Relaxed structures: Ge3Si3N8

A uniaxial stress strained Ge3Si3N8 along [001]. Positive strain is tensile. Indices refer to the conventional cell of the ordered crystal (Pm). On the hexagonal axes of the simpler crystal in which Si and Ge aren't told apart, [001] is of the type <11-20>. The atoms and the rest of the lattice relaxed, so that the only stress is the imposed one.

Ge3Si3N8 (Pm), -1% uniaxial strain along [001], relaxed in PBE (VASP):
{"group": "Pm", "cell": {"a": 7.821, "b": 3.02, "c": 7.877, "beta": 119.46}, "sites": [["Ge", "1a", 0.7729, 0, 0.1747], ["Ge", "1a", 0.8302, 0, 0.5921], ["Ge", "1b", 0.5879, 0.5, 0.7623], ["N", "1a", 0.0433, 0, 0.3422], ["N", "1a", 0.3009, 0, 0.9715], ["N", "1a", 0.6561, 0, 0.328], ["N", "1a", 0.66, 0, 0.6877], ["N", "1b", 0.3217, 0.5, 0.665], ["N", "1b", 0.326, 0.5, 0.2966], ["N", "1b", 0.7062, 0.5, 0.0282], ["N", "1b", 0.9813, 0.5, 0.681], ["Si", "1a", 0.4007, 0, 0.2295], ["Si", "1b", 0.1782, 0.5, 0.4102], ["Si", "1b", 0.2347, 0.5, 0.831]]}

Ge3Si3N8 (Pm), +1% uniaxial strain along [001], relaxed in PBE (VASP):
{"group": "Pm", "cell": {"a": 7.868, "b": 3.014, "c": 7.893, "beta": 119.17}, "sites": [["Ge", "1a", 0.2327, 0, 0.8313], ["Ge", "1a", 0.5938, 0, 0.7709], ["Ge", "1b", 0.8233, 0.5, 0.5844], ["N", "1a", 0.3256, 0, 0.6573], ["N", "1a", 0.333, 0, 0.3039], ["N", "1a", 0.7081, 0, 0.042], ["N", "1a", 0.9703, 0, 0.6622], ["N", "1b", 0.0313, 0.5, 0.3284], ["N", "1b", 0.3002, 0.5, 0.9835], ["N", "1b", 0.6588, 0.5, 0.3204], ["N", "1b", 0.6693, 0.5, 0.6983], ["Si", "1a", 0.1732, 0, 0.4042], ["Si", "1b", 0.4071, 0.5, 0.2364], ["Si", "1b", 0.7732, 0.5, 0.1769]]}

Ge3Si3N8 (Pm), +2% uniaxial strain along [001], relaxed in PBE (VASP):
{"group": "Pm", "cell": {"a": 7.864, "b": 3.011, "c": 7.882, "beta": 118.44}, "sites": [["Ge", "1a", 0.2301, 0, 0.8319], ["Ge", "1a", 0.5918, 0, 0.7702], ["Ge", "1b", 0.8224, 0.5, 0.5829], ["N", "1a", 0.3245, 0, 0.6579], ["N", "1a", 0.3347, 0, 0.3052], ["N", "1a", 0.7114, 0, 0.0413], ["N", "1a", 0.9693, 0, 0.663], ["N", "1b", 0.0322, 0.5, 0.3294], ["N", "1b", 0.2999, 0.5, 0.9845], ["N", "1b", 0.6598, 0.5, 0.3198], ["N", "1b", 0.6655, 0.5, 0.6949], ["Si", "1a", 0.1741, 0, 0.4058], ["Si", "1b", 0.4087, 0.5, 0.237], ["Si", "1b", 0.7757, 0.5, 0.1763]]}

Ge3Si3N8 (Pm), +2% uniaxial strain along [001], other dimensions held, relaxed in PBE (VASP):
{"group": "Pm", "cell": {"a": 7.911, "b": 3.017, "c": 7.943, "beta": 118.91}, "sites": [["Ge", "1a", 0.2309, 0, 0.8303], ["Ge", "1a", 0.5932, 0, 0.7717], ["Ge", "1b", 0.8219, 0.5, 0.5839], ["N", "1a", 0.3252, 0, 0.6574], ["N", "1a", 0.3335, 0, 0.3036], ["N", "1a", 0.7098, 0, 0.0425], ["N", "1a", 0.9693, 0, 0.6623], ["N", "1b", 0.0322, 0.5, 0.3291], ["N", "1b", 0.3003, 0.5, 0.9831], ["N", "1b", 0.6592, 0.5, 0.3203], ["N", "1b", 0.6681, 0.5, 0.6979], ["Si", "1a", 0.1744, 0, 0.4049], ["Si", "1b", 0.4075, 0.5, 0.2353], ["Si", "1b", 0.7746, 0.5, 0.1777]]}
